Relaxed structures: La12InSn3

In La12InSn3, one Sn atom in 6 (site 1 of 2) was replaced by Al, Ga or As. All runs used one cell of 32 atoms, in which the atoms and the lattice relaxed.

La12InSn3 (P4/mmm), relaxed in r2SCAN:
{"group": "P4/mmm", "cell": {"a": 5.054, "c": 20.203}, "sites": [["In", "1c", 0.5, 0.5, 0], ["La", "1a", 0, 0, 0], ["La", "1b", 0, 0, 0.5], ["La", "2g", 0, 0, 0.2508], ["La", "4i", 0, 0.5, 0.1267], ["La", "4i", 0, 0.5, 0.3756], ["Sn", "1d", 0.5, 0.5, 0.5], ["Sn", "2h", 0.5, 0.5, 0.2505]]}

La12InSn3 (P4/mmm), relaxed in PBEsol:
{"group": "P4/mmm", "cell": {"a": 4.95, "c": 19.833}, "sites": [["In", "1c", 0.5, 0.5, 0], ["La", "1a", 0, 0, 0], ["La", "1b", 0, 0, 0.5], ["La", "2g", 0, 0, 0.2502], ["La", "4i", 0, 0.5, 0.1265], ["La", "4i", 0, 0.5, 0.3755], ["Sn", "1d", 0.5, 0.5, 0.5], ["Sn", "2h", 0.5, 0.5, 0.2505]]}

La12InSn3 (P4/mmm), relaxed in r2SCAN+rVV10:
{"group": "P4/mmm", "cell": {"a": 5.018, "c": 20.07}, "sites": [["In", "1c", 0.5, 0.5, 0], ["La", "1a", 0, 0, 0], ["La", "1b", 0, 0, 0.5], ["La", "2g", 0, 0, 0.2506], ["La", "4i", 0, 0.5, 0.1265], ["La", "4i", 0, 0.5, 0.3756], ["Sn", "1d", 0.5, 0.5, 0.5], ["Sn", "2h", 0.5, 0.5, 0.2505]]}

Al substituting for Sn (site 1 of 2) in La12InSn3 (P4/mmm), 1 in 6, relaxed in r2SCAN:
{"group": "I4/mmm", "cell": {"a": 7.139, "c": 40.355}, "sites": [["Al", "2b", 0, 0, 0.5], ["In", "4e", 0, 0, 0.2499], ["La", "4c", 0, 0.5, 0], ["La", "4d", 0, 0.5, 0.25], ["La", "8g", 0, 0.5, 0.1241], ["La", "16m", 0.2475, 0.2475, 0.4383], ["La", "16m", 0.2499, 0.2499, 0.1865], ["Sn", "2a", 0, 0, 0], ["Sn", "4e", 0, 0, 0.1245], ["Sn", "4e", 0, 0, 0.3757]]}

Al substituting for Sn (site 1 of 2) in La12InSn3 (P4/mmm), 1 in 6, relaxed in PBEsol:
{"group": "I4/mmm", "cell": {"a": 6.993, "c": 39.619}, "sites": [["Al", "2b", 0, 0, 0.5], ["In", "4e", 0, 0, 0.2499], ["La", "4c", 0, 0.5, 0], ["La", "4d", 0, 0.5, 0.25], ["La", "8g", 0, 0.5, 0.1244], ["La", "16m", 0.2489, 0.2489, 0.4382], ["La", "16m", 0.25, 0.25, 0.1866], ["Sn", "2a", 0, 0, 0], ["Sn", "4e", 0, 0, 0.1245], ["Sn", "4e", 0, 0, 0.3757]]}

Ga substituting for Sn (site 1 of 2) in La12InSn3 (P4/mmm), 1 in 6, relaxed in r2SCAN:
32
Lattice="-5.043 5.0438 0 -5.043 -5.0438 0 5.043 0 20.1402" pbc="T T T"
In -2.535 -2.517 0.008
La -5.057 0.005 0.007
La -0.014 0.005 0.015
In -2.535 2.527 0.015
La -5.057 -2.521 2.574
La -7.572 0.004 2.575
La -2.541 0.006 2.575
La -5.056 2.531 2.574
Sn -2.535 -2.517 5.083
La -5.057 0.005 5.099
La -0.014 0.005 5.098
Sn -2.535 2.527 5.085
La -5.02 -2.522 7.615
La -7.572 0.042 7.614
La -2.541 -0.032 7.614
La -5.094 2.532 7.615
Ga -2.535 -2.517 10.081
La -5.057 0.005 10.08
La -0.014 0.005 10.081
Sn -2.535 2.527 10.081
La -0.051 -2.518 12.547
La -2.536 -0.032 12.547
La 2.509 0.042 12.547
La 0.024 2.527 12.547
Sn -2.535 -2.517 15.079
La -5.057 0.005 15.064
La -0.014 0.005 15.064
Sn -2.535 2.527 15.077
La -0.013 -2.517 17.588
La -2.536 0.006 17.587
La 2.509 0.004 17.587
La -0.014 2.527 17.588

Ga substituting for Sn (site 1 of 2) in La12InSn3 (P4/mmm), 1 in 6, relaxed in PBEsol:
32
Lattice="-4.94 4.9403 0 -4.94 -4.9403 0 4.94 0 19.7745" pbc="T T T"
In -2.483 -2.465 0.008
La -4.953 0.005 0.009
La -0.013 0.005 0.01
In -2.483 2.475 0.014
La -4.954 -2.465 2.523
La -7.424 0.004 2.524
La -2.483 0.006 2.524
La -4.952 2.475 2.523
Sn -2.483 -2.465 4.991
La -4.953 0.005 4.991
La -0.013 0.005 4.992
Sn -2.483 2.475 4.994
La -4.929 -2.462 7.472
La -7.426 0.029 7.472
La -2.48 -0.02 7.472
La -4.978 2.471 7.472
Ga -2.483 -2.465 9.898
La -4.953 0.005 9.899
La -0.013 0.005 9.897
Sn -2.483 2.475 9.898
La -0.037 -2.467 12.325
La -2.48 -0.019 12.325
La 2.454 0.029 12.325
La 0.011 2.477 12.325
Sn -2.483 -2.465 14.805
La -4.953 0.005 14.805
La -0.013 0.005 14.806
Sn -2.483 2.475 14.802
La -0.012 -2.468 17.272
La -2.481 0.006 17.272
La 2.454 0.004 17.272
La -0.014 2.478 17.272

As substituting for Sn (site 1 of 2) in La12InSn3 (P4/mmm), 1 in 6, relaxed in r2SCAN:
{"group": "I4/mmm", "cell": {"a": 7.111, "c": 40.197}, "sites": [["As", "2b", 0, 0, 0.5], ["In", "4e", 0, 0, 0.25], ["La", "4c", 0, 0.5, 0], ["La", "4d", 0, 0.5, 0.25], ["La", "8g", 0, 0.5, 0.123], ["La", "16m", 0.2413, 0.2413, 0.4398], ["La", "16m", 0.2499, 0.2499, 0.3139], ["Sn", "2a", 0, 0, 0], ["Sn", "4e", 0, 0, 0.1225], ["Sn", "4e", 0, 0, 0.3759]]}

As substituting for Sn (site 1 of 2) in La12InSn3 (P4/mmm), 1 in 6, relaxed in PBEsol:
{"group": "I4/mmm", "cell": {"a": 6.972, "c": 39.414}, "sites": [["As", "2b", 0, 0, 0.5], ["In", "4e", 0, 0, 0.2501], ["La", "4c", 0, 0.5, 0], ["La", "4d", 0, 0.5, 0.25], ["La", "8g", 0, 0.5, 0.1234], ["La", "16m", 0.2417, 0.2417, 0.4398], ["La", "16m", 0.2496, 0.2496, 0.1861], ["Sn", "2a", 0, 0, 0], ["Sn", "4e", 0, 0, 0.1224], ["Sn", "4e", 0, 0, 0.3757]]}

As substituting for Sn (site 1 of 2) in La12InSn3 (P4/mmm), 1 in 6, relaxed in r2SCAN+rVV10:
{"group": "I4/mmm", "cell": {"a": 7.064, "c": 39.907}, "sites": [["As", "2b", 0, 0, 0.5], ["In", "4e", 0, 0, 0.25], ["La", "4c", 0, 0.5, 0], ["La", "4d", 0, 0.5, 0.25], ["La", "8g", 0, 0.5, 0.1232], ["La", "16m", 0.241, 0.241, 0.4397], ["La", "16m", 0.2497, 0.2497, 0.1862], ["Sn", "2a", 0, 0, 0], ["Sn", "4e", 0, 0, 0.1224], ["Sn", "4e", 0, 0, 0.3757]]}
